Relaxed structures: FeSbSe

Films of FeSbSe with (010) faces were cut to different thicknesses. Each has the bulk's composition, and bare surfaces. The in-plane lattice was held at the bulk's, and all atoms relaxed.

FeSbSe (P21/c), relaxed in r2SCAN+rVV10:
{"group": "P2_1/c", "cell": {"a": 6.182, "b": 6.077, "c": 6.188, "beta": 113.44}, "sites": [["Fe", "4e", 0.2095, 0.5089, 0.7017], ["Sb", "4e", 0.3569, 0.1382, 0.6249], ["Se", "4e", 0.1463, 0.638, 0.3274]]}

The (010) surface of FeSbSe (P21/c), 6.0 Å film, relaxed in r2SCAN:
12
Lattice="6.2156 0.0311 0 -2.4902 5.6807 0 0 0 17.7124" pbc="T T F"
Sb -0.228 2.165 6.432
Se 2.005 4.842 6.463
Fe -0.023 4.519 7.447
Fe 3.872 1.111 7.515
Sb 3.877 3.641 8.049
Se 1.676 0.859 8.113
Se 4.784 0.875 9.599
Sb 0.769 3.625 9.663
Fe 0.764 1.096 10.197
Fe 3.085 4.535 10.265
Se -1.103 4.827 11.25
Sb 2.88 2.18 11.281

The (010) surface of FeSbSe (P21/c), 6.0 Å film, relaxed in PBEsol:
12
Lattice="6.1696 0.0012 0 -2.4989 5.6299 0 0 0 17.7124" pbc="T T F"
Sb -0.233 2.137 6.447
Se 1.957 4.795 6.461
Fe -0.043 4.479 7.447
Fe 3.83 1.073 7.518
Se 1.666 0.84 8.149
Sb 3.838 3.572 8.073
Se 4.751 0.841 9.564
Sb 0.753 3.571 9.64
Fe 0.745 1.072 10.195
Fe 3.042 4.48 10.266
Sb 2.852 2.138 11.266
Se -1.128 4.794 11.252

The (010) surface of FeSbSe (P21/c), 6.0 Å film, relaxed in r2SCAN+rVV10:
12
Lattice="6.1881 0.0274 0 -2.4825 5.6608 0 0 0 17.7124" pbc="T T F"
Sb -0.221 2.153 6.431
Se 1.997 4.822 6.459
Fe -0.027 4.504 7.448
Fe 3.851 1.105 7.513
Se 1.663 0.857 8.119
Sb 3.856 3.625 8.054
Se 4.757 0.871 9.593
Sb 0.762 3.611 9.659
Fe 0.757 1.092 10.199
Fe 3.067 4.518 10.264
Sb 2.873 2.167 11.281
Se -1.097 4.809 11.253

The (010) surface of FeSbSe (P21/c), 9.0 Å film, relaxed in r2SCAN:
18
Lattice="6.2156 0.0311 0 -2.4902 5.6807 0 0 0 20.7282" pbc="T T F"
Sb -0.274 2.196 6.4
Se 1.985 4.846 6.425
Fe -0.047 4.554 7.404
Fe 3.861 1.103 7.5
Se 1.641 0.881 8.112
Sb 3.852 3.66 8.058
Se 4.794 0.847 9.546
Sb 0.747 3.66 9.537
Fe 0.715 1.212 10.321
Fe 3.011 4.501 10.407
Sb 2.979 2.053 11.191
Se -1.068 4.866 11.182
Se 2.085 4.832 12.616
Sb -0.126 2.053 12.67
Fe -0.135 4.61 13.228
Fe 3.773 1.158 13.324
Se 1.741 0.867 14.303
Sb 4.001 3.517 14.328

The (010) surface of FeSbSe (P21/c), 9.0 Å film, relaxed in PBEsol:
18
Lattice="6.1696 0.0012 0 -2.4989 5.6299 0 0 0 20.7282" pbc="T T F"
Sb -0.292 2.169 6.438
Se 1.93 4.798 6.437
Fe -0.077 4.52 7.422
Fe 3.813 1.061 7.535
Sb 3.8 3.596 8.097
Se 1.619 0.869 8.163
Se 4.76 0.813 9.538
Sb 0.725 3.614 9.528
Fe 0.7 1.19 10.323
Fe 2.972 4.442 10.405
Sb 2.947 2.019 11.2
Se -1.089 4.819 11.19
Sb -0.128 2.036 12.632
Se 2.053 4.763 12.565
Fe -0.142 4.571 13.193
Fe 3.749 1.112 13.306
Se 1.742 0.834 14.291
Sb 3.963 3.463 14.29

The (010) surface of FeSbSe (P21/c), 9.0 Å film, relaxed in r2SCAN+rVV10:
18
Lattice="6.1881 0.0274 0 -2.4825 5.6608 0 0 0 20.7282" pbc="T T F"
Sb -0.269 2.184 6.405
Se 1.978 4.826 6.428
Fe -0.051 4.539 7.408
Fe 3.841 1.096 7.505
Se 1.629 0.878 8.122
Sb 3.832 3.642 8.068
Se 4.768 0.842 9.547
Sb 0.74 3.646 9.538
Fe 0.71 1.207 10.322
Fe 2.996 4.482 10.406
Sb 2.966 2.043 11.19
Se -1.062 4.847 11.181
Se 2.078 4.811 12.606
Sb -0.125 2.047 12.66
Fe -0.135 4.593 13.224
Fe 3.758 1.15 13.32
Se 1.729 0.864 14.3
Sb 3.975 3.505 14.323

The (010) surface of FeSbSe (P21/c), 12.1 Å film, relaxed in r2SCAN:
24
Lattice="6.2156 0.0311 0 -2.4902 5.6807 0 0 0 23.7438" pbc="T T F"
Sb -0.249 2.178 6.385
Se 2.009 4.832 6.416
Fe -0.034 4.54 7.38
Fe 3.878 1.098 7.477
Sb 3.868 3.651 8.049
Se 1.659 0.869 8.09
Se 4.801 0.848 9.523
Sb 0.749 3.656 9.529
Fe 0.725 1.2 10.296
Fe 3.006 4.506 10.394
Sb 2.993 2.043 11.19
Se -1.045 4.858 11.184
Sb -0.115 2.028 12.554
Se 2.063 4.873 12.56
Fe -0.102 4.491 13.349
Fe 3.833 1.215 13.448
Se 1.693 0.833 14.221
Sb 3.857 3.672 14.215
Se 4.767 0.885 15.654
Sb 0.76 3.635 15.695
Fe 0.77 1.082 16.267
Fe 3.073 4.555 16.364
Se -1.099 4.817 17.328
Sb 2.858 2.193 17.359

The (010) surface of FeSbSe (P21/c), 12.1 Å film, relaxed in PBEsol:
24
Lattice="6.1696 0.0012 0 -2.4989 5.6299 0 0 0 23.7438" pbc="T T F"
Sb -0.262 2.151 6.435
Se 1.958 4.783 6.447
Fe -0.058 4.502 7.418
Fe 3.835 1.055 7.525
Sb 3.823 3.583 8.108
Se 1.643 0.855 8.157
Se 4.769 0.814 9.529
Sb 0.73 3.61 9.541
Fe 0.716 1.174 10.312
Fe 2.972 4.448 10.417
Sb 2.962 2.009 11.211
Se -1.059 4.809 11.209
Sb -0.122 2.009 12.534
Se 2.025 4.81 12.535
Fe -0.112 4.448 13.327
Fe 3.8 1.175 13.431
Se 1.684 0.813 14.215
Sb 3.815 3.611 14.203
Se 4.728 0.856 15.587
Sb 0.738 3.583 15.635
Fe 0.75 1.054 16.219
Fe 3.027 4.503 16.325
Sb 2.823 2.152 17.309
Se -1.126 4.783 17.297

The (010) surface of FeSbSe (P21/c), 12.1 Å film, relaxed in r2SCAN+rVV10:
24
Lattice="6.1881 0.0274 0 -2.4825 5.6608 0 0 0 23.7438" pbc="T T F"
Sb -0.244 2.167 6.393
Se 2.001 4.812 6.425
Fe -0.038 4.524 7.393
Fe 3.857 1.091 7.487
Se 1.647 0.867 8.106
Sb 3.848 3.634 8.066
Se 4.776 0.843 9.528
Sb 0.742 3.642 9.535
Fe 0.721 1.195 10.301
Fe 2.991 4.488 10.4
Sb 2.98 2.034 11.194
Se -1.04 4.84 11.189
Sb -0.115 2.021 12.55
Se 2.054 4.854 12.555
Fe -0.103 4.475 13.344
Fe 3.815 1.208 13.443
Se 1.682 0.829 14.216
Sb 3.836 3.656 14.209
Se 4.741 0.88 15.638
Sb 0.754 3.62 15.677
Fe 0.763 1.078 16.257
Fe 3.056 4.538 16.351
Se -1.093 4.798 17.319
Sb 2.85 2.181 17.351
